Computed properties of In4AlP3Sb2 (Cm)

This crystal was built from In4GaP3Sb2 (Cm; itself made from InP by substitution) by replacing Ga by Al.

The geometry is from PBEsol (our DFT code, 420 eV cutoff) under symmetry constraints. Single-point runs followed with the hybrid HSEsol (VASP) and LAK (VASP). Values from the machine-learned potential PET-OMat-S+D3(BJ) follow a separate relaxation.

Computing times, on virtual CPUs of a shared Intel Xeon (Granite Rapids) server
Method | k-points | One run
PBEsol (our DFT code) | 6×4×6 | 4 min on 1 CPU
LAK (VASP) | 6×4×6 | not given
HSEsol (VASP) | 3×3×3 | not given
PET-OMat-S+D3(BJ) | n/a | under 1 s on 1 CPU
One run is the wall time to compute the 10-atom cell from scratch, at fixed geometry with those k-points, plus any analysis of its bands, orbitals and charges, which differs between methods.

The formation energy's elemental references include orthorhombic P.

The crystal is monoclinic (Cm). Its primitive cell in POSCAR format:
In4AlP3Sb2
1.0
0 4.2626 0
-1.643 0 5.7725
11.1828 -2.1313 0.0261
P Al In Sb
3 1 4 2
Direct
0.6941 0.9327 0.3881
0.2906 0.5338 0.5811
0.1096 0.3883 0.2192
0.6096 0.593 0.2191
0.013 0.0447 0.0259
0.789 0.7703 0.578
0.3922 0.4231 0.7843
0.1963 0.1782 0.3925
0.5089 0.7479 0.0178
0.897 0.1379 0.7939

Al has 3 P at 2.37 to 2.46 and 1 Sb at 2.66 Å.

Property | Method and value
Band gap (eV) | PBEsol gives 0.00, HSEsol gives 0.52, LAK gives 0.59
Formation energy (eV/atom) | PBEsol gives −0.164, PET-OMat-S+D3(BJ) gives −0.138
Volume per atom (Å³) | PBEsol gives 27.53, PET-OMat-S+D3(BJ) gives 27.63
Bulk modulus (GPa) | PET-OMat-S+D3(BJ) gives 55
Highest TO phonon at Γ (cm⁻¹) | PBEsol gives 396, PET-OMat-S+D3(BJ) gives 404

It has no band gap in PBEsol.

At 0 K, PBEsol finds no imaginary vibration at the zone centre.